Relaxed structures: SrNiAl2

Films of SrNiAl2 with (11-20) faces were cut to different thicknesses. Each has the bulk's composition, and bare surfaces. Indices refer to the conventional cell of the ordered crystal (R3m). The in-plane lattice was held at the bulk's, and all atoms relaxed.

SrNiAl2 (R3m), relaxed in PBEsol:
{"group": "R3m", "cell": {"a": 4.218, "c": 16.853}, "sites": [["Al", "3a", 0, 0, 0.1945], ["Al", "3a", 0, 0, 0.4721], ["Ni", "3a", 0, 0, 0.8214], ["Sr", "3a", 0, 0, 0.0002]]}

SrNiAl2 (R3m), relaxed in r2SCAN+rVV10:
{"group": "R3m", "cell": {"a": 4.236, "c": 16.953}, "sites": [["Al", "3a", 0, 0, 0.5259], ["Al", "3a", 0, 0, 0.8071], ["Ni", "3a", 0, 0, 0.1787], ["Sr", "3a", 0, 0, 0.0001]]}

The (11-20) surface of SrNiAl2 (R3m), 4.2 Å film, relaxed in r2SCAN:
8
Lattice="6.1852 0.0089 0 -2.9258 6.749 0 0 0 15.109" pbc="T T F"
Sr -1.497 3.67 6.327
Al 1.834 2.128 6.421
Al 0.466 6.695 6.38
Ni 1.346 4.473 6.742
Ni 2.809 1.099 8.367
Al 1.929 3.321 8.729
Al 0.371 5.503 8.688
Sr -0.034 0.295 8.782

The (11-20) surface of SrNiAl2 (R3m), 4.2 Å film, relaxed in PBEsol:
8
Lattice="6.1229 0.0001 0 -2.9059 6.7031 0 0 0 15.109" pbc="T T F"
Al 1.749 2.103 6.424
Sr -1.495 3.593 6.403
Al 0.497 6.677 6.365
Ni 1.352 4.464 6.757
Ni 2.805 1.112 8.352
Sr -0.042 0.242 8.706
Al 1.95 3.326 8.744
Al 0.296 5.455 8.685

The (11-20) surface of SrNiAl2 (R3m), 4.2 Å film, relaxed in r2SCAN+rVV10:
8
Lattice="6.1573 0.0035 0 -2.9185 6.7323 0 0 0 15.109" pbc="T T F"
Sr -1.507 3.674 6.311
Al 1.807 2.107 6.425
Al 0.483 6.68 6.377
Ni 1.342 4.455 6.746
Ni 2.801 1.088 8.363
Al 1.942 3.314 8.732
Al 0.348 5.474 8.684
Sr -0.048 0.308 8.798

The (11-20) surface of SrNiAl2 (R3m), 6.3 Å film, relaxed in r2SCAN:
12
Lattice="6.1852 0.0089 0 -2.9258 6.749 0 0 0 17.2181" pbc="T T F"
Sr -1.465 3.612 6.059
Al 1.789 2.151 6.521
Al 0.417 6.749 6.5
Ni 1.338 4.519 6.697
Sr 6.06 0.134 8.609
Ni 2.808 1.145 8.609
Al 2.387 3.579 8.609
Al 0.144 5.238 8.609
Ni 1.338 4.519 10.521
Al 1.789 2.151 10.697
Al 0.417 6.749 10.718
Sr -1.465 3.612 11.159

The (11-20) surface of SrNiAl2 (R3m), 6.3 Å film, relaxed in PBEsol:
12
Lattice="6.1229 0.0001 0 -2.9059 6.7031 0 0 0 17.2181" pbc="T T F"
Sr -1.448 3.559 6.082
Al 3.317 0.004 6.523
Al 1.719 2.141 6.596
Ni 1.333 4.501 6.728
Sr 5.967 0.111 8.609
Ni 2.764 1.137 8.609
Al 2.534 3.624 8.609
Al 0.044 5.121 8.609
Ni 1.333 4.501 10.49
Al 1.719 2.141 10.622
Al 3.317 0.004 10.695
Sr -1.448 3.559 11.136

The (11-20) surface of SrNiAl2 (R3m), 6.3 Å film, relaxed in r2SCAN+rVV10:
12
Lattice="6.1573 0.0035 0 -2.9185 6.7323 0 0 0 17.2181" pbc="T T F"
Sr -1.464 3.607 6.045
Al 1.768 2.142 6.538
Al 0.411 6.729 6.505
Ni 1.334 4.507 6.705
Sr 6.023 0.13 8.609
Ni 2.792 1.137 8.609
Al 2.42 3.583 8.609
Al 0.118 5.2 8.609
Ni 1.334 4.507 10.513
Al 1.768 2.142 10.68
Al 0.411 6.729 10.713
Sr -1.464 3.607 11.173

The (11-20) surface of SrNiAl2 (R3m), 8.4 Å film, relaxed in r2SCAN:
16
Lattice="6.1852 0.0089 0 -2.9258 6.749 0 0 0 19.3271" pbc="T T F"
Sr -1.429 3.648 6.067
Al 0.358 6.73 6.445
Al 1.871 2.195 6.45
Ni 1.328 4.53 6.673
Sr 6.12 0.077 8.393
Ni 2.799 1.146 8.595
Al 2.13 3.517 8.649
Al 0.232 5.35 8.638
Al 3.593 0.142 10.679
Al 1.695 1.975 10.69
Ni 1.336 4.521 10.732
Sr 4.657 3.451 10.934
Ni 2.791 1.155 12.654
Al 1.821 3.355 12.882
Al 0.408 5.57 12.877
Sr 0.034 0.274 13.26

The (11-20) surface of SrNiAl2 (R3m), 8.4 Å film, relaxed in PBEsol:
16
Lattice="6.1229 0.0001 0 -2.9059 6.7031 0 0 0 19.3271" pbc="T T F"
Sr -1.438 3.602 6.165
Al 1.8 2.168 6.485
Al 0.35 6.685 6.461
Ni 1.306 4.501 6.698
Sr 6.057 0.06 8.39
Ni 2.787 1.142 8.599
Al 2.19 3.527 8.662
Al 0.184 5.288 8.665
Al 3.643 0.175 10.665
Al 1.637 1.936 10.662
Ni 1.335 4.494 10.728
Sr 4.604 3.412 10.937
Ni 2.759 1.149 12.629
Al 0.347 5.52 12.842
Al 1.803 3.333 12.866
Sr 0.014 0.25 13.162

The (11-20) surface of SrNiAl2 (R3m), 8.4 Å film, relaxed in r2SCAN+rVV10:
16
Lattice="6.1573 0.0035 0 -2.9185 6.7323 0 0 0 19.3271" pbc="T T F"
Sr -1.435 3.636 6.08
Al 0.356 6.714 6.45
Al 1.845 2.182 6.459
Ni 1.32 4.517 6.679
Sr 6.093 0.069 8.398
Ni 2.794 1.144 8.598
Al 0.218 5.329 8.642
Al 2.135 3.512 8.651
Al 3.595 0.145 10.676
Al 1.677 1.963 10.685
Ni 1.335 4.51 10.73
Sr 4.634 3.435 10.929
Ni 2.779 1.151 12.648
Al 1.816 3.348 12.877
Al 0.385 5.548 12.868
Sr 0.024 0.27 13.247

The (11-20) surface of SrNiAl2 (R3m), 10.5 Å film, relaxed in r2SCAN:
20
Lattice="6.1852 0.0089 0 -2.9258 6.749 0 0 0 21.4361" pbc="T T F"
Sr -1.425 3.669 6.025
Al 1.875 2.207 6.417
Al 0.352 6.748 6.43
Ni 1.312 4.54 6.663
Sr 6.135 0.077 8.382
Ni 2.802 1.159 8.603
Al 2.048 3.49 8.638
Al 0.262 5.406 8.631
Al 3.58 0.162 10.718
Al 1.719 1.972 10.718
Sr 4.72 3.35 10.718
Ni 1.34 4.536 10.718
Ni 2.802 1.159 12.833
Al 2.048 3.49 12.798
Al 0.262 5.406 12.805
Sr 6.135 0.077 13.054
Ni 1.312 4.54 14.773
Al 1.875 2.207 15.019
Al 0.352 6.748 15.006
Sr -1.425 3.669 15.411

The (11-20) surface of SrNiAl2 (R3m), 10.5 Å film, relaxed in PBEsol:
20
Lattice="6.1229 0.0001 0 -2.9059 6.7031 0 0 0 21.4361" pbc="T T F"
Sr -1.448 3.628 6.136
Al 3.265 0.008 6.445
Al 1.793 2.171 6.448
Ni 1.296 4.51 6.679
Sr 6.065 0.057 8.413
Ni 2.779 1.149 8.615
Al 2.097 3.493 8.649
Al 0.215 5.346 8.649
Al 3.577 0.17 10.718
Al 1.685 1.954 10.718
Sr -1.436 3.315 10.718
Ni 1.343 4.508 10.718
Ni 2.779 1.149 12.821
Al 2.097 3.493 12.787
Al 0.215 5.346 12.787
Sr 6.065 0.057 13.023
Ni 1.296 4.51 14.757
Al 3.265 0.008 14.991
Al 1.793 2.171 14.988
Sr -1.448 3.628 15.3

The (11-20) surface of SrNiAl2 (R3m), 10.5 Å film, relaxed in r2SCAN+rVV10:
20
Lattice="6.1573 0.0035 0 -2.9185 6.7323 0 0 0 21.4361" pbc="T T F"
Sr -1.436 3.66 6.044
Al 3.274 0.002 6.436
Al 1.845 2.191 6.428
Ni 1.307 4.527 6.669
Sr 6.106 0.069 8.398
Ni 2.793 1.154 8.607
Al 2.055 3.486 8.642
Al 0.245 5.384 8.634
Al 3.565 0.158 10.718
Al 1.705 1.966 10.718
Sr 4.702 3.334 10.718
Ni 1.341 4.526 10.718
Ni 2.793 1.154 12.829
Al 2.055 3.486 12.794
Al 0.245 5.384 12.802
Sr 6.106 0.069 13.038
Ni 1.307 4.527 14.767
Al 3.274 0.002 15
Al 1.845 2.191 15.008
Sr -1.436 3.66 15.392
